Relaxed structures: LiTaO3

Biaxial strain was applied to LiTaO3 in the (0001) plane. Positive strain is tensile. The atoms and the rest of the lattice relaxed, so that the only stress is the imposed one.

LiTaO3 (R3c), +3.6% biaxial strain in the (0001) plane, relaxed in PBE (VASP):
{"group": "R3c", "cell": {"a": 5.38, "c": 13.671}, "sites": [["Li", "6a", 0, 0, 0.2191], ["O", "18b", 0.008, 0.3981, 0.2642], ["Ta", "6a", 0, 0, 0.0001]]}

LiTaO3 (R3c), +3.6% biaxial strain in the (0001) plane, other dimensions held, relaxed in PBE (VASP):
{"group": "R3c", "cell": {"a": 5.38, "c": 13.927}, "sites": [["Li", "6a", 0, 0, 0.2157], ["O", "18b", 0.008, 0.4018, 0.2653], ["Ta", "6a", 0, 0, 0.0002]]}
